Relaxed structures: ZnGa2O4

One point defect at a time was put into ZnGa2O4: O vacancy; Zn vacancy; Ga vacancy. The perfect cell has 28 atoms. Its lattice was held, and the atoms relaxed.

A neutral O vacancy in ZnGa2O4 (Fd-3m), 28-atom cell, relaxed in PBE (Quantum ESPRESSO):
27
Lattice="-4.225 0 4.225 -4.225 0 -4.225 0 -8.4496 0" pbc="T T T"
Zn -4.219 0 -4.219
O -5.148 -3.297 -3.242
O -5.38 -7.307 -3.067
Ga -3.141 -3.188 -3.141
O -3.065 -1.176 -3.065
Zn -2.315 -6.153 -2.315
Zn -6.327 -2.117 -2.102
O -7.292 -7.307 -1.155
O -5.376 -5.385 -1.151
O -3.055 -3.077 -1.133
O -1.141 -1.168 -1.141
Ga -3.156 -1.038 -1.055
O -3.265 -7.472 -0.981
Ga -5.275 -7.405 -1.05
O -0.953 -5.192 -0.953
Ga -1.041 -3.178 -1.041
O -5.175 -0.97 -0.95
O -7.467 -3.297 -0.923
Zn -4.22 -4.24 0.005
O -5.206 -7.472 0.96
Ga -3.185 -7.383 1.04
O -3.261 -0.956 0.964
Ga -1.051 -5.307 1.05
Ga -5.28 -1.038 1.069
O -3.057 -5.377 1.168
O -5.358 -3.077 1.17
Ga -3.175 -5.307 3.174

A neutral Zn vacancy in ZnGa2O4 (Fd-3m), 28-atom cell, spin-polarized, relaxed in PBE (Quantum ESPRESSO):
{"group": "P-4m2", "cell": {"a": 5.975, "c": 8.45}, "sites": [["Ga", "4j", 0, 0.2518, 0.377], ["Ga", "4k", 0.2567, 0.5, 0.1266], ["O", "4j", 0, 0.2255, 0.6155], ["O", "4j", 0, 0.2931, 0.1409], ["O", "4k", 0.2286, 0.5, 0.3674], ["O", "4k", 0.2745, 0.5, 0.8859], ["Zn", "1c", 0.5, 0.5, 0.5], ["Zn", "2g", 0, 0.5, 0.753]]}

A neutral Ga vacancy in ZnGa2O4 (Fd-3m), 28-atom cell, spin-polarized, relaxed in PBE (Quantum ESPRESSO):
{"group": "P2/m", "cell": {"a": 5.975, "b": 5.975, "c": 8.45, "beta": 90.0}, "sites": [["Ga", "1b", 0, 0.5, 0], ["Ga", "1e", 0.5, 0.5, 0], ["Ga", "1g", 0.5, 0, 0.5], ["Ga", "4o", 0.2473, 0.2483, 0.7472], ["O", "2m", 0.0319, 0, 0.7564], ["O", "2m", 0.4783, 0, 0.7407], ["O", "2n", 0.0224, 0.5, 0.7599], ["O", "2n", 0.477, 0.5, 0.7659], ["O", "4o", 0.2489, 0.274, 0.9893], ["O", "4o", 0.2786, 0.2437, 0.5144], ["Zn", "2m", 0.2498, 0, 0.1262], ["Zn", "2n", 0.2511, 0.5, 0.3708]]}
